Relaxed structures: CuSnO2

Biaxial strain was applied to a sheet of CuSnO2 in its plane. Positive strain is tensile. Only the atoms relaxed in the strained cells.

A sheet of CuSnO2, relaxed in PBEsol (VASP):
4
Lattice="3.7824 0 0 0 3.7824 0 0 0 14.5382" pbc="T T F"
Sn 0 0 6.504
O 1.891 0 7.695
O 0 1.891 7.695
Cu 1.891 1.891 8.027

A sheet of CuSnO2, relaxed in RPBE (Quantum ESPRESSO):
4
Lattice="3.8838 0 0 0 3.8838 0 0 0 14.5382" pbc="T T F"
Sn 0 0 6.503
O 1.942 0 7.689
O 0 1.942 7.689
Cu 1.942 1.942 8.041

A sheet of CuSnO2, +0.8% biaxial strain in its plane, relaxed in PBEsol (VASP):
4
Lattice="3.8127 0 0 0 3.8127 0 0 0 14.5382" pbc="T T F"
Sn 0 0 6.517
O 1.906 0 7.695
O 0 1.906 7.695
Cu 1.906 1.906 8.013

A sheet of CuSnO2, +0.8% biaxial strain in its plane, relaxed in RPBE (SIESTA):
4
Lattice="3.9342 0 0 0 3.9342 0 0 0 14.5382" pbc="T T F"
Sn 0 0 6.49
O 1.967 0 7.686
O 0 1.967 7.686
Cu 1.967 1.967 8.059

A sheet of CuSnO2, +1.6% biaxial strain in its plane, relaxed in PBEsol (VASP):
4
Lattice="3.843 0 0 0 3.843 0 0 0 14.5382" pbc="T T F"
Sn 0 0 6.531
O 1.921 0 7.695
O 0 1.921 7.695
Cu 1.921 1.921 8

A sheet of CuSnO2, +1.6% biaxial strain in its plane, relaxed in RPBE (SIESTA):
4
Lattice="3.9655 0 0 0 3.9655 0 0 0 14.5382" pbc="T T F"
Sn 0 0 6.504
O 1.983 0 7.685
O 0 1.983 7.685
Cu 1.983 1.983 8.046

A sheet of CuSnO2, +2.4% biaxial strain in its plane, relaxed in PBEsol (VASP):
4
Lattice="3.8732 0 0 0 3.8732 0 0 0 14.5382" pbc="T T F"
Sn 0 0 6.545
O 1.937 0 7.694
O 0 1.937 7.694
Cu 1.937 1.937 7.988

A sheet of CuSnO2, +2.4% biaxial strain in its plane, relaxed in RPBE (Quantum ESPRESSO):
4
Lattice="3.9771 0 0 0 3.9771 0 0 0 14.5382" pbc="T T F"
Sn 0 0 6.544
O 1.989 0 7.687
O 0 1.989 7.687
Cu 1.989 1.989 8.004

A sheet of CuSnO2, +2.4% biaxial strain in its plane, relaxed in r2SCAN (VASP):
4
Lattice="3.8854 0 0 0 3.8854 0 0 0 14.5382" pbc="T T F"
Sn 0 0 6.554
O 1.943 0 7.692
O 0 1.943 7.692
Cu 1.943 1.943 7.984
